Relaxed structures: CdCl2

In a sheet of CdCl2, every Cl atom was replaced by Br or I. Each began in the structure of CdCl2, and the atoms and the in-plane lattice relaxed within its symmetry.

A sheet of CdBr2, held on the lattice of CdCl2, relaxed in PBE (VASP):
3
Lattice="3.9016 0 0 -1.9508 3.3789 0 0 0 15.89" pbc="T T F"
Br 0 2.253 6.294
Cd 0 0 7.945
Br 1.951 1.126 9.596
